Relaxed structures: GeSe

One point defect at a time was put into GeSe: Ge vacancy; Ge-on-Se antisite. The perfect cell has 32 atoms. Its lattice was held, and the atoms relaxed.

A neutral Ge vacancy in GeSe (R3m), 32-atom cell, relaxed in rev-vdW-DF2 (VASP):
{"group": "R3m", "cell": {"a": 15.847, "c": 10.198}, "sites": [["Ge", "9b", 0.083, 0.166, 0.6636], ["Ge", "9b", 0.1636, 0.0818, 0.3221], ["Ge", "9b", 0.1679, 0.3358, 0.34], ["Ge", "18c", 0.0883, 0.4176, 0.6579], ["Se", "3a", 0, 0, 0.5251], ["Se", "9b", 0.0001, 0.5001, 0.5248], ["Se", "9b", 0.0835, 0.1671, 0.1914], ["Se", "9b", 0.1693, 0.0846, 0.8583], ["Se", "18c", 0.0857, 0.4188, 0.1945]]}

A neutral Ge-on-Se antisite in GeSe (R3m), 32-atom cell, relaxed in rev-vdW-DF2 (VASP):
{"group": "R3m", "cell": {"a": 15.847, "c": 10.198}, "sites": [["Ge", "3a", 0, 0, 0.5178], ["Ge", "3a", 0, 0, 0.9963], ["Ge", "9b", 0.0828, 0.1657, 0.6544], ["Ge", "9b", 0.1607, 0.0804, 0.3332], ["Ge", "9b", 0.167, 0.3341, 0.3296], ["Ge", "18c", 0.0003, 0.2493, 0.9952], ["Se", "9b", 0.0011, 0.5005, 0.5247], ["Se", "9b", 0.0836, 0.1673, 0.1936], ["Se", "9b", 0.167, 0.0835, 0.8616], ["Se", "18c", 0.0013, 0.251, 0.5265]]}
